Relaxed structures: ZnSnO3

Films of ZnSnO3 with (0001) faces were cut to different thicknesses. Each has the bulk's composition, and bare surfaces. The in-plane lattice was held at the bulk's, and all atoms relaxed.

The (0001) surface of ZnSnO3 (R-3), 4.7 Å film, relaxed in PBEsol (GPAW):
10
Lattice="5.3017 0 0 -2.6509 4.5914 0 0 0 16.7961" pbc="T T F"
Zn 0 3.061 7.004
O 3.588 0.093 7.253
O 0.937 1.438 7.253
O 3.427 3.061 7.253
Sn 0 0 8.398
Sn 2.651 1.53 8.398
O 1.714 0.093 9.543
O 4.364 1.438 9.543
O 1.874 3.061 9.543
Zn 0 3.061 9.792

The (0001) surface of ZnSnO3 (R-3), 9.4 Å film, relaxed in PBEsol (GPAW):
20
Lattice="5.3017 0 0 -2.6509 4.5914 0 0 0 21.4773" pbc="T T F"
Zn 0 3.061 7.117
O 3.529 0.132 7.24
O 1 1.469 7.24
O 3.423 2.991 7.24
Sn 0 0 8.204
Sn 2.651 1.53 8.513
O 1.634 0.039 9.532
O 4.451 1.395 9.532
O 1.868 3.157 9.532
Zn 0 3.061 10.313
Zn 0 0 11.164
O 0.851 1.665 11.946
O -1.634 3.022 11.946
O 0.783 4.496 11.946
Sn 2.651 1.53 12.964
Sn 0 3.061 13.273
O 1.879 0.07 14.238
O 4.301 1.592 14.238
O 1.772 2.929 14.238
Zn 0 0 14.361

The (0001) surface of ZnSnO3 (R-3), 14.0 Å film, relaxed in PBEsol (GPAW):
30
Lattice="5.3017 0 0 -2.6509 4.5914 0 0 0 26.1586" pbc="T T F"
Zn 0 3.061 7.122
O 3.534 0.129 7.247
O 0.996 1.466 7.247
O 3.423 2.996 7.247
Sn 0 0 8.225
Sn 2.651 1.53 8.51
O 1.636 0.049 9.545
O 4.442 1.393 9.545
O 1.875 3.15 9.545
Zn 0 3.061 10.33
Zn 0 0 11.194
O 0.815 1.693 11.936
O -1.593 3.039 11.936
O 0.777 4.451 11.936
Sn 2.651 1.53 12.812
Sn 0 3.061 13.346
O 1.874 0.14 14.223
O 4.243 1.552 14.223
O 1.836 2.899 14.223
Zn 0 0 14.965
Zn 2.651 1.53 15.829
O 0.776 1.441 16.613
O -1.791 3.199 16.613
O 1.015 4.543 16.613
Sn 0 3.061 17.649
Sn 0 0 17.934
O -0.772 1.595 18.911
O 1.655 3.125 18.911
O -0.883 4.462 18.911
Zn 2.651 1.53 19.037

The (0001) surface of ZnSnO3 (R-3), 18.7 Å film, relaxed in PBEsol (GPAW):
40
Lattice="5.3017 0 0 -2.6509 4.5914 0 0 0 30.8399" pbc="T T F"
Zn 0 3.061 7.123
O 3.534 0.129 7.249
O 0.996 1.466 7.249
O 3.423 2.996 7.249
Sn 0 0 8.226
Sn 2.651 1.53 8.512
O 1.636 0.048 9.546
O 4.442 1.393 9.546
O 1.874 3.15 9.546
Zn 0 3.061 10.328
Zn 0 0 11.198
O 0.819 1.691 11.939
O -1.596 3.037 11.939
O 0.777 4.455 11.939
Sn 2.651 1.53 12.828
Sn 0 3.061 13.339
O 1.88 0.134 14.233
O 4.246 1.561 14.233
O 1.827 2.896 14.233
Zn 0 0 14.988
Zn 2.651 1.53 15.852
O 0.771 1.396 16.607
O -1.827 3.226 16.607
O 1.056 4.561 16.607
Sn 0 3.061 17.501
Sn 0 0 18.012
O -0.777 1.667 18.901
O 1.596 3.085 18.901
O -0.819 4.431 18.901
Zn 2.651 1.53 19.642
Zn 0 3.061 20.512
O 3.511 0.137 21.294
O 1.015 1.482 21.294
O 3.427 2.972 21.294
Sn 0 0 22.328
Sn 2.651 1.53 22.614
O 1.655 0.064 23.591
O 4.419 1.401 23.591
O 1.879 3.126 23.591
Zn 0 3.061 23.717
